Relaxed structures: In5GaN6

In In5GaN6, one In atom in 15 (site 2 of 5) was replaced by Mg, Ti or Zn. All runs used one cell of 36 atoms, in which the atoms and the lattice relaxed.

Mg substituting for In (site 2 of 5) in In5GaN6 (P3m1), 1 in 15, relaxed in r2SCAN (VASP):
{"group": "P31m", "cell": {"a": 6.017, "c": 16.975}, "sites": [["Ga", "3c", 0, 0.6662, 0.0024], ["In", "1a", 0, 0, 0.159], ["In", "1a", 0, 0, 0.8414], ["In", "2b", "1/3", "2/3", 0.1601], ["In", "2b", "1/3", "2/3", 0.4994], ["In", "2b", "1/3", "2/3", 0.8409], ["In", "3c", 0, 0.6684, 0.3329], ["In", "3c", 0, 0.6713, 0.669], ["Mg", "1a", 0, 0, 0.5008], ["N", "1a", 0, 0, 0.2857], ["N", "1a", 0, 0, 0.6237], ["N", "1a", 0, 0, 0.9703], ["N", "2b", "1/3", "2/3", 0.2871], ["N", "2b", "1/3", "2/3", 0.6274], ["N", "2b", "1/3", "2/3", 0.9699], ["N", "3c", 0, 0.666, 0.1163], ["N", "3c", 0, 0.667, 0.7972], ["N", "3c", 0, 0.675, 0.4588]]}

Mg substituting for In (site 2 of 5) in In5GaN6 (P3m1), 1 in 15, relaxed in PBEsol (VASP):
{"group": "P31m", "cell": {"a": 5.998, "c": 16.946}, "sites": [["Ga", "3c", 0, 0.6662, 0.0022], ["In", "1a", 0, 0, 0.1593], ["In", "1a", 0, 0, 0.8415], ["In", "2b", "1/3", "2/3", 0.1602], ["In", "2b", "1/3", "2/3", 0.4995], ["In", "2b", "1/3", "2/3", 0.841], ["In", "3c", 0, 0.6681, 0.333], ["In", "3c", 0, 0.6711, 0.6693], ["Mg", "1a", 0, 0, 0.501], ["N", "1a", 0, 0, 0.2858], ["N", "1a", 0, 0, 0.624], ["N", "1a", 0, 0, 0.9702], ["N", "2b", "1/3", "2/3", 0.287], ["N", "2b", "1/3", "2/3", 0.6273], ["N", "2b", "1/3", "2/3", 0.9698], ["N", "3c", 0, 0.6661, 0.1161], ["N", "3c", 0, 0.6669, 0.7971], ["N", "3c", 0, 0.6744, 0.4586]]}

Ti substituting for In (site 2 of 5) in In5GaN6 (P3m1), 1 in 15, relaxed in r2SCAN (VASP):
{"group": "P31m", "cell": {"a": 6.026, "c": 16.956}, "sites": [["Ga", "3c", 0, 0.6649, 0.0027], ["In", "1a", 0, 0, 0.1571], ["In", "1a", 0, 0, 0.8434], ["In", "2b", "1/3", "2/3", 0.1604], ["In", "2b", "1/3", "2/3", 0.5007], ["In", "2b", "1/3", "2/3", 0.8407], ["In", "3c", 0, 0.6691, 0.6697], ["In", "3c", 0, 0.671, 0.3303], ["N", "1a", 0, 0, 0.285], ["N", "1a", 0, 0, 0.6141], ["N", "1a", 0, 0, 0.9718], ["N", "2b", "1/3", "2/3", 0.2901], ["N", "2b", "1/3", "2/3", 0.6266], ["N", "2b", "1/3", "2/3", 0.9698], ["N", "3c", 0, 0.6645, 0.1171], ["N", "3c", 0, 0.6694, 0.7962], ["N", "3c", 0, 0.6946, 0.4613], ["Ti", "1a", 0, 0, 0.5002]]}

Ti substituting for In (site 2 of 5) in In5GaN6 (P3m1), 1 in 15, relaxed in PBEsol (VASP):
{"group": "P31m", "cell": {"a": 6.004, "c": 16.916}, "sites": [["Ga", "3c", 0, 0.6647, 0.0024], ["In", "1a", 0, 0, 0.1572], ["In", "1a", 0, 0, 0.8435], ["In", "2b", "1/3", "2/3", 0.1607], ["In", "2b", "1/3", "2/3", 0.5008], ["In", "2b", "1/3", "2/3", 0.8407], ["In", "3c", 0, 0.6695, 0.6697], ["In", "3c", 0, 0.6711, 0.3306], ["N", "1a", 0, 0, 0.285], ["N", "1a", 0, 0, 0.6138], ["N", "1a", 0, 0, 0.9718], ["N", "2b", "1/3", "2/3", 0.2902], ["N", "2b", "1/3", "2/3", 0.6266], ["N", "2b", "1/3", "2/3", 0.9696], ["N", "3c", 0, 0.6644, 0.1169], ["N", "3c", 0, 0.6695, 0.7961], ["N", "3c", 0, 0.6949, 0.4614], ["Ti", "1a", 0, 0, 0.5002]]}

Zn substituting for In (site 2 of 5) in In5GaN6 (P3m1), 1 in 15, relaxed in r2SCAN (VASP):
{"group": "P31m", "cell": {"a": 6.008, "c": 16.959}, "sites": [["Ga", "3c", 0, 0.6656, 0.0024], ["In", "1a", 0, 0, 0.1585], ["In", "1a", 0, 0, 0.8417], ["In", "2b", "1/3", "2/3", 0.1607], ["In", "2b", "1/3", "2/3", 0.5001], ["In", "2b", "1/3", "2/3", 0.8404], ["In", "3c", 0, 0.6702, 0.333], ["In", "3c", 0, 0.6718, 0.6685], ["N", "1a", 0, 0, 0.2852], ["N", "1a", 0, 0, 0.6213], ["N", "1a", 0, 0, 0.9705], ["N", "2b", "1/3", "2/3", 0.2881], ["N", "2b", "1/3", "2/3", 0.6272], ["N", "2b", "1/3", "2/3", 0.9695], ["N", "3c", 0, 0.6654, 0.1164], ["N", "3c", 0, 0.6676, 0.7966], ["N", "3c", 0, 0.6809, 0.4597], ["Zn", "1a", 0, 0, 0.5013]]}

Zn substituting for In (site 2 of 5) in In5GaN6 (P3m1), 1 in 15, relaxed in PBEsol (VASP):
{"group": "P31m", "cell": {"a": 5.986, "c": 16.926}, "sites": [["Ga", "3c", 0, 0.6656, 0.0022], ["In", "1a", 0, 0, 0.1587], ["In", "1a", 0, 0, 0.8418], ["In", "2b", "1/3", "2/3", 0.1609], ["In", "2b", "1/3", "2/3", 0.5001], ["In", "2b", "1/3", "2/3", 0.8404], ["In", "3c", 0, 0.6701, 0.3332], ["In", "3c", 0, 0.6719, 0.6686], ["N", "1a", 0, 0, 0.2853], ["N", "1a", 0, 0, 0.6208], ["N", "1a", 0, 0, 0.9705], ["N", "2b", "1/3", "2/3", 0.2882], ["N", "2b", "1/3", "2/3", 0.6271], ["N", "2b", "1/3", "2/3", 0.9694], ["N", "3c", 0, 0.6653, 0.1162], ["N", "3c", 0, 0.6677, 0.7964], ["N", "3c", 0, 0.6817, 0.4598], ["Zn", "1a", 0, 0, 0.5013]]}
